RbYCr2O6 (P4/mmm)

RbYCr2O6 was modelled from RbYV2O6 (P4/mmm; itself made from SrVO3 by substitution) by replacing V by Cr.

How was it computed?
Structure relaxed by PBE in a DFT program. Also run on that structure: r2SCAN. Relaxed separately: the machine-learned potential PET-OMat-S.

Computing times, on virtual CPUs of a shared Intel Xeon (Granite Rapids) server
Method | k-points | One run
PBE | 8×8×4 | 2 min on 1 CPU
r2SCAN | 8×8×4 | 3.3 min on 1 CPU
HSE06 | 5×5×2 | 3 min on 2 CPUs
PET-OMat-S | n/a | under 1 s on 1 CPU
One run is the wall time to compute the 10-atom cell from scratch, at fixed geometry with those k-points, plus any analysis of its bands, orbitals and charges, which differs between methods.

A machine-learned potential finds that this structure, once disturbed, distorts and gains at least 16 meV per atom. The density of states is a broadened average over interpolated bands, and can be 20% or more from the value at the Fermi level itself. PBE often misses the gap of magnetic compounds like this one. Bulk RbYCr2O6 was computed with parallel spins. At its relaxed geometry under PBE, the lower of two antiparallel starts ends about 15 meV per magnetic atom higher, and no other order was tried.

What does the calculation predict?
Property | Method and value
Formation energy (eV/atom) | PBE gives −2.178
Spin moment per atom (μB) | PBE gives 0.40, r2SCAN gives 0.40
Volume per atom (Å³) | PBE gives 11.27, PET-OMat-S gives 11.57
Bulk modulus (GPa) | PET-OMat-S gives 150
Density of states at E_F (states/eV per atom) | PBE gives 0.32, r2SCAN gives 0.20

It has no band gap in PBE, and the states at the Fermi level are mainly Cr d and O p.

What is known of its stability?
At 0 K, PET-OMat-S finds it unstable, with imaginary vibration at the zone centre (down to 105i cm⁻¹).

Where are the atoms?
The crystal is tetragonal, P4/mmm (No. 123), with a = 3.896 Å, c = 7.424 Å. Its sites are O 4i (0, 1/2, 0.215), 1c (1/2, 1/2, 0), 1d (1/2, 1/2, 1/2); Cr 2h (1/2, 1/2, 0.251); Rb 1b (0, 0, 1/2); Y 1a (0, 0, 0).